Relaxed structures: HfTi2GeO8

In HfTi2GeO8, one O atom in 32 (site 6 of 8) was replaced by N or F. All runs used one cell of 48 atoms, in which the atoms and the lattice relaxed.

HfTi2GeO8 (Pmm2), relaxed in r2SCAN+D3(BJ):
{"group": "Pmm2", "cell": {"a": 3.785, "b": 3.792, "c": 9.833}, "sites": [["Ge", "1c", 0.5, 0, 0.7613], ["Hf", "1d", 0.5, 0.5, 0.5044], ["O", "1a", 0, 0, 0.1983], ["O", "1a", 0, 0, 0.7962], ["O", "1b", 0, 0.5, 0.0384], ["O", "1b", 0, 0.5, 0.4415], ["O", "1c", 0.5, 0, 0.5705], ["O", "1c", 0.5, 0, 0.9507], ["O", "1d", 0.5, 0.5, 0.2814], ["O", "1d", 0.5, 0.5, 0.7228], ["Ti", "1a", 0, 0, 0.997], ["Ti", "1b", 0, 0.5, 0.2376]]}

N substituting for O (site 6 of 8) in HfTi2GeO8 (Pmm2), 1 in 32, spin-polarized, relaxed in r2SCAN:
{"group": "Fmm2", "cell": {"a": 7.603, "b": 15.173, "c": 19.776}, "sites": [["Ge", "8b", 0.25, 0.25, 0.0057], ["Ge", "8d", 0.2464, 0, 0.0062], ["Hf", "4a", 0, 0, 0.3756], ["Hf", "4a", 0, 0, 0.8763], ["Hf", "8c", 0, 0.2499, 0.8771], ["N", "4a", 0, 0, 0.4901], ["O", "4a", 0, 0, 0.2646], ["O", "4a", 0, 0, 0.7658], ["O", "4a", 0, 0, 0.9857], ["O", "8b", 0.25, 0.25, 0.1001], ["O", "8b", 0.25, 0.25, 0.4104], ["O", "8c", 0, 0.1235, 0.6443], ["O", "8c", 0, 0.1252, 0.3453], ["O", "8c", 0, 0.1252, 0.8454], ["O", "8c", 0, 0.1276, 0.1448], ["O", "8c", 0, 0.2498, 0.7659], ["O", "8c", 0, 0.2499, 0.486], ["O", "8d", 0.2394, 0, 0.1014], ["O", "8d", 0.2498, 0, 0.9094], ["O", "16e", 0.2497, 0.1253, 0.5234], ["O", "16e", 0.2498, 0.1254, 0.7239], ["Ti", "8c", 0, 0.1251, 0.7436], ["Ti", "8c", 0, 0.1255, 0.2435], ["Ti", "16e", 0.2496, 0.1248, 0.1237]]}

N substituting for O (site 6 of 8) in HfTi2GeO8 (Pmm2), 1 in 32, spin-polarized, relaxed in PBEsol:
{"group": "Fmm2", "cell": {"a": 7.59, "b": 15.15, "c": 19.817}, "sites": [["Ge", "8b", 0.25, 0.25, 0.2442], ["Ge", "8d", 0.2473, 0, 0.7437], ["Hf", "4a", 0, 0, 0.3749], ["Hf", "4a", 0, 0, 0.8741], ["Hf", "8c", 0, 0.2499, 0.8735], ["N", "4a", 0, 0, 0.2613], ["O", "4a", 0, 0, 0.4858], ["O", "4a", 0, 0, 0.7653], ["O", "4a", 0, 0, 0.9843], ["O", "8b", 0.25, 0.25, 0.1493], ["O", "8b", 0.25, 0.25, 0.3401], ["O", "8c", 0, 0.1236, 0.1053], ["O", "8c", 0, 0.1251, 0.4054], ["O", "8c", 0, 0.1252, 0.9052], ["O", "8c", 0, 0.1274, 0.6049], ["O", "8c", 0, 0.2497, 0.7651], ["O", "8c", 0, 0.2498, 0.9843], ["O", "8d", 0.2403, 0, 0.648], ["O", "8d", 0.2499, 0, 0.8411], ["O", "16e", 0.2491, 0.1254, 0.2256], ["O", "16e", 0.2498, 0.1254, 0.0259], ["Ti", "8c", 0, 0.1251, 0.0064], ["Ti", "8c", 0, 0.1253, 0.5066], ["Ti", "16e", 0.2497, 0.1248, 0.6255]]}

N substituting for O (site 6 of 8) in HfTi2GeO8 (Pmm2), 1 in 32, spin-polarized, relaxed in r2SCAN+D3(BJ):
{"group": "Fmm2", "cell": {"a": 7.59, "b": 15.147, "c": 19.708}, "sites": [["Ge", "8b", 0.25, 0.25, 0.4942], ["Ge", "8d", 0.2464, 0, 0.4937], ["Hf", "4a", 0, 0, 0.1244], ["Hf", "4a", 0, 0, 0.6237], ["Hf", "8c", 0, 0.2499, 0.6229], ["N", "4a", 0, 0, 0.0096], ["O", "4a", 0, 0, 0.2357], ["O", "4a", 0, 0, 0.5141], ["O", "4a", 0, 0, 0.7344], ["O", "8b", 0.25, 0.25, 0.0897], ["O", "8b", 0.25, 0.25, 0.3997], ["O", "8c", 0, 0.1234, 0.856], ["O", "8c", 0, 0.1251, 0.1547], ["O", "8c", 0, 0.1252, 0.6546], ["O", "8c", 0, 0.1277, 0.3555], ["O", "8c", 0, 0.2498, 0.7343], ["O", "8c", 0, 0.25, 0.0138], ["O", "8d", 0.2391, 0, 0.3983], ["O", "8d", 0.2498, 0, 0.5907], ["O", "16e", 0.2496, 0.1253, 0.9768], ["O", "16e", 0.2498, 0.1254, 0.7759], ["Ti", "8c", 0, 0.1251, 0.7564], ["Ti", "8c", 0, 0.1254, 0.2566], ["Ti", "16e", 0.2496, 0.1248, 0.3763]]}

F substituting for O (site 6 of 8) in HfTi2GeO8 (Pmm2), 1 in 32, relaxed in r2SCAN:
{"group": "Fmm2", "cell": {"a": 7.682, "b": 15.181, "c": 19.595}, "sites": [["F", "4a", 0, 0, 0.4905], ["Ge", "8b", 0.25, 0.25, 0.0048], ["Ge", "8d", 0.2305, 0, 0.0073], ["Hf", "4a", 0, 0, 0.374], ["Hf", "4a", 0, 0, 0.8755], ["Hf", "8c", 0, 0.2498, 0.8772], ["O", "4a", 0, 0, 0.2675], ["O", "4a", 0, 0, 0.7663], ["O", "4a", 0, 0, 0.9859], ["O", "8b", 0.25, 0.25, 0.099], ["O", "8b", 0.25, 0.25, 0.4096], ["O", "8c", 0, 0.1248, 0.8465], ["O", "8c", 0, 0.1248, 0.6438], ["O", "8c", 0, 0.1254, 0.3467], ["O", "8c", 0, 0.1257, 0.1438], ["O", "8c", 0, 0.2494, 0.9863], ["O", "8c", 0, 0.2499, 0.7655], ["O", "8d", 0.2468, 0, 0.4119], ["O", "8d", 0.2472, 0, 0.1006], ["O", "16e", 0.248, 0.1229, 0.5218], ["O", "16e", 0.25, 0.1249, 0.2244], ["Ti", "8c", 0, 0.1252, 0.7426], ["Ti", "8c", 0, 0.1264, 0.2424], ["Ti", "16e", 0.2494, 0.1256, 0.6248]]}

F substituting for O (site 6 of 8) in HfTi2GeO8 (Pmm2), 1 in 32, relaxed in PBEsol:
{"group": "Fmm2", "cell": {"a": 7.672, "b": 15.158, "c": 19.617}, "sites": [["F", "4a", 0, 0, 0.2605], ["Ge", "8b", 0.25, 0.25, 0.2451], ["Ge", "8d", 0.231, 0, 0.7425], ["Hf", "4a", 0, 0, 0.3765], ["Hf", "4a", 0, 0, 0.875], ["Hf", "8c", 0, 0.2497, 0.8735], ["O", "4a", 0, 0, 0.4827], ["O", "4a", 0, 0, 0.7652], ["O", "4a", 0, 0, 0.984], ["O", "8b", 0.25, 0.25, 0.1504], ["O", "8b", 0.25, 0.25, 0.3409], ["O", "8c", 0, 0.1248, 0.9042], ["O", "8c", 0, 0.1249, 0.106], ["O", "8c", 0, 0.1254, 0.404], ["O", "8c", 0, 0.1257, 0.606], ["O", "8c", 0, 0.2493, 0.7647], ["O", "8c", 0, 0.2499, 0.9848], ["O", "8d", 0.2469, 0, 0.3386], ["O", "8d", 0.2472, 0, 0.6486], ["O", "16e", 0.2476, 0.123, 0.2271], ["O", "16e", 0.25, 0.1248, 0.5253], ["Ti", "8c", 0, 0.1251, 0.0076], ["Ti", "8c", 0, 0.1264, 0.5077], ["Ti", "16e", 0.2495, 0.1257, 0.1243]]}

F substituting for O (site 6 of 8) in HfTi2GeO8 (Pmm2), 1 in 32, relaxed in r2SCAN+D3(BJ):
{"group": "Fmm2", "cell": {"a": 7.667, "b": 15.156, "c": 19.53}, "sites": [["F", "4a", 0, 0, 0.2592], ["Ge", "8b", 0.25, 0.25, 0.2451], ["Ge", "8d", 0.2308, 0, 0.7426], ["Hf", "4a", 0, 0, 0.376], ["Hf", "4a", 0, 0, 0.8745], ["Hf", "8c", 0, 0.2498, 0.8728], ["O", "4a", 0, 0, 0.4827], ["O", "4a", 0, 0, 0.7639], ["O", "4a", 0, 0, 0.9839], ["O", "8b", 0.25, 0.25, 0.1508], ["O", "8b", 0.25, 0.25, 0.3404], ["O", "8c", 0, 0.1248, 0.9035], ["O", "8c", 0, 0.1248, 0.1064], ["O", "8c", 0, 0.1254, 0.4033], ["O", "8c", 0, 0.1256, 0.6065], ["O", "8c", 0, 0.2493, 0.7634], ["O", "8c", 0, 0.2499, 0.9847], ["O", "8d", 0.2468, 0, 0.3381], ["O", "8d", 0.2475, 0, 0.6492], ["O", "16e", 0.2477, 0.123, 0.2284], ["O", "16e", 0.25, 0.1249, 0.5254], ["Ti", "8c", 0, 0.1252, 0.0075], ["Ti", "8c", 0, 0.1264, 0.5077], ["Ti", "16e", 0.2494, 0.1256, 0.1251]]}
